Relaxed structures: NaNbO3

The amount of N in NaNbO3 was varied, by putting it in place of one O atom in cells of 20 and 10 atoms. In each cell the atoms and the lattice relaxed.

N substituting for O in NaNbO3 (R3c), 8.33% N, spin-polarized, relaxed in PBE (VASP):
20
Lattice="-2.7726 -4.8053 -0.0101 2.8101 -4.827 0.0245 2.8555 -1.6301 9.3051" pbc="T T T"
Nb 2.85 -4.859 0.19
O -0.289 -8.025 1.094
O -1.2 -5.332 1.096
O 1.579 -5.91 1.202
Na 0.049 -3.222 1.404
Nb 0.074 -6.477 2.488
O 1.217 -2.179 3.406
O 1.241 -7.494 3.546
N 0.26 -4.798 3.511
Na 2.894 -4.852 3.816
Nb 2.91 -8.049 4.876
O 2.551 -6.308 5.744
O 1.643 -3.663 5.815
O 1.67 -9.067 5.895
Na 0.116 -6.436 6.092
Nb 2.858 -4.892 7.172
O 1.243 -5.378 8.068
O 3.136 -3.239 8.149
O 4.037 -5.954 8.164
Na 2.87 -8.102 8.432

N substituting for O in NaNbO3 (R3c), 16.7% N, spin-polarized, relaxed in PBE (VASP):
10
Lattice="2.781 4.8573 0.0174 -2.8194 4.8795 0.0124 0.0177 -3.2314 4.6033" pbc="T T T"
Nb 0.044 -0.034 0.185
O -0.17 1.766 1.029
O -1.185 4.365 1.092
Na 0.044 6.462 1.336
O 1.627 3.93 1.396
Nb -0.021 3.163 2.474
O -1.658 2.618 3.306
N 0.07 4.88 3.546
O 1.131 2.195 3.607
Na 0.025 -0.067 3.666
